Relaxed structures: BaAg2Ge2

In BaAg2Ge2, every Ge atom was replaced by Si or Pb. Each began in the structure of BaAg2Ge2, and the atoms and the lattice relaxed within its symmetry.

BaAg2Ge2 (I4/mmm), relaxed in optB86b-vdW (VASP):
{"group": "I4/mmm", "cell": {"a": 4.621, "c": 10.723}, "sites": [["Ag", "4d", 0, 0.5, 0.25], ["Ba", "2a", 0, 0, 0], ["Ge", "4e", 0, 0, 0.381]]}

BaAg2Ge2 (I4/mmm), relaxed in r2SCAN-L (VASP):
{"group": "I4/mmm", "cell": {"a": 4.644, "c": 10.773}, "sites": [["Ag", "4d", 0, 0.5, 0.25], ["Ba", "2a", 0, 0, 0], ["Ge", "4e", 0, 0, 0.3837]]}

BaAg2Ge2 (I4/mmm), relaxed in HSE12s+SOC (our DFT code):
{"group": "I4/mmm", "cell": {"a": 4.658, "c": 10.717}, "sites": [["Ag", "4d", 0, 0.5, 0.25], ["Ba", "2a", 0, 0, 0], ["Ge", "4e", 0, 0, 0.3846]]}

BaAg2Ge2 (I4/mmm), relaxed in rev-vdW-DF2 (CP2K):
{"group": "I4/mmm", "cell": {"a": 4.687, "c": 10.787}, "sites": [["Ag", "4d", 0, 0.5, 0.25], ["Ba", "2a", 0, 0, 0], ["Ge", "4e", 0, 0, 0.3809]]}

BaAg2Si2 (I4/mmm), relaxed in optB86b-vdW (VASP):
{"group": "I4/mmm", "cell": {"a": 4.547, "c": 10.368}, "sites": [["Ag", "4d", 0, 0.5, 0.25], ["Ba", "2a", 0, 0, 0], ["Si", "4e", 0, 0, 0.3853]]}

BaAg2Si2 (I4/mmm), relaxed in r2SCAN-L (VASP):
{"group": "I4/mmm", "cell": {"a": 4.58, "c": 10.467}, "sites": [["Ag", "4d", 0, 0.5, 0.25], ["Ba", "2a", 0, 0, 0], ["Si", "4e", 0, 0, 0.3878]]}

BaAg2Si2 (I4/mmm), relaxed in HSE06 (our DFT code):
{"group": "I4/mmm", "cell": {"a": 4.574, "c": 10.44}, "sites": [["Ag", "4d", 0, 0.5, 0.25], ["Ba", "2a", 0, 0, 0], ["Si", "4e", 0, 0, 0.3875]]}

BaAg2Si2 (I4/mmm), relaxed in HSE12s+SOC (our DFT code):
{"group": "I4/mmm", "cell": {"a": 4.584, "c": 10.449}, "sites": [["Ag", "4d", 0, 0.5, 0.25], ["Ba", "2a", 0, 0, 0], ["Si", "4e", 0, 0, 0.3881]]}

BaAg2Si2 (I4/mmm), relaxed in rev-vdW-DF2 (CP2K):
{"group": "I4/mmm", "cell": {"a": 4.581, "c": 10.444}, "sites": [["Ag", "4d", 0, 0.5, 0.25], ["Ba", "2a", 0, 0, 0], ["Si", "4e", 0, 0, 0.3861]]}

BaAg2Pb2 (I4/mmm), unstable to distortion according to a learned potential, relaxed in optB86b-vdW (VASP):
{"group": "I4/mmm", "cell": {"a": 4.917, "c": 11.848}, "sites": [["Ag", "4d", 0, 0.5, 0.25], ["Ba", "2a", 0, 0, 0], ["Pb", "4e", 0, 0, 0.3721]]}

BaAg2Pb2 (I4/mmm), unstable to distortion according to a learned potential, relaxed in r2SCAN (our DFT code):
{"group": "I4/mmm", "cell": {"a": 4.938, "c": 11.916}, "sites": [["Ag", "4d", 0, 0.5, 0.25], ["Ba", "2a", 0, 0, 0], ["Pb", "4e", 0, 0, 0.3722]]}

BaAg2Pb2 (I4/mmm), unstable to distortion according to a learned potential, relaxed in r2SCAN-L (VASP):
{"group": "I4/mmm", "cell": {"a": 4.959, "c": 12.019}, "sites": [["Ag", "4d", 0, 0.5, 0.25], ["Ba", "2a", 0, 0, 0], ["Pb", "4e", 0, 0, 0.3727]]}

BaAg2Pb2 (I4/mmm), unstable to distortion according to a learned potential, relaxed in HSE06 (our DFT code):
{"group": "I4/mmm", "cell": {"a": 4.971, "c": 11.864}, "sites": [["Ag", "4d", 0, 0.5, 0.25], ["Ba", "2a", 0, 0, 0], ["Pb", "4e", 0, 0, 0.3732]]}

BaAg2Pb2 (I4/mmm), unstable to distortion according to a learned potential, relaxed in HSE12s+SOC (our DFT code):
{"group": "I4/mmm", "cell": {"a": 4.961, "c": 11.888}, "sites": [["Ag", "4d", 0, 0.5, 0.25], ["Ba", "2a", 0, 0, 0], ["Pb", "4e", 0, 0, 0.3742]]}

BaAg2Pb2 (I4/mmm), unstable to distortion according to a learned potential, relaxed in rev-vdW-DF2 (CP2K):
{"group": "I4/mmm", "cell": {"a": 5.028, "c": 12.014}, "sites": [["Ag", "4d", 0, 0.5, 0.25], ["Ba", "2a", 0, 0, 0], ["Pb", "4e", 0, 0, 0.3717]]}

BaAg2Si2 (I4/mmm), held on the lattice of BaAg2Ge2, relaxed in PBEsol (our DFT code):
{"group": "I4/mmm", "cell": {"a": 4.569, "c": 10.589}, "sites": [["Ag", "4d", 0, 0.5, 0.25], ["Ba", "2a", 0, 0, 0], ["Si", "4e", 0, 0, 0.3851]]}

BaAg2Si2 (I4/mmm), held on the lattice of BaAg2Ge2, relaxed in optB86b-vdW (VASP):
{"group": "I4/mmm", "cell": {"a": 4.621, "c": 10.723}, "sites": [["Ag", "4d", 0, 0.5, 0.25], ["Ba", "2a", 0, 0, 0], ["Si", "4e", 0, 0, 0.3867]]}

BaAg2Si2 (I4/mmm), held on the lattice of BaAg2Ge2, relaxed in r2SCAN (our DFT code):
{"group": "I4/mmm", "cell": {"a": 4.639, "c": 10.68}, "sites": [["Ag", "4d", 0, 0.5, 0.25], ["Ba", "2a", 0, 0, 0], ["Si", "4e", 0, 0, 0.3876]]}

BaAg2Si2 (I4/mmm), held on the lattice of BaAg2Ge2, relaxed in r2SCAN-L (VASP):
{"group": "I4/mmm", "cell": {"a": 4.644, "c": 10.773}, "sites": [["Ag", "4d", 0, 0.5, 0.25], ["Ba", "2a", 0, 0, 0], ["Si", "4e", 0, 0, 0.3895]]}

BaAg2Si2 (I4/mmm), held on the lattice of BaAg2Ge2, relaxed in HSE06 (our DFT code):
{"group": "I4/mmm", "cell": {"a": 4.648, "c": 10.714}, "sites": [["Ag", "4d", 0, 0.5, 0.25], ["Ba", "2a", 0, 0, 0], ["Si", "4e", 0, 0, 0.3891]]}

BaAg2Si2 (I4/mmm), held on the lattice of BaAg2Ge2, relaxed in HSE12s+SOC (our DFT code):
{"group": "I4/mmm", "cell": {"a": 4.657, "c": 10.717}, "sites": [["Ag", "4d", 0, 0.5, 0.25], ["Ba", "2a", 0, 0, 0], ["Si", "4e", 0, 0, 0.3897]]}

BaAg2Si2 (I4/mmm), held on the lattice of BaAg2Ge2, relaxed in rev-vdW-DF2 (CP2K):
{"group": "I4/mmm", "cell": {"a": 4.687, "c": 10.787}, "sites": [["Ag", "4d", 0, 0.5, 0.25], ["Ba", "2a", 0, 0, 0], ["Si", "4e", 0, 0, 0.3874]]}
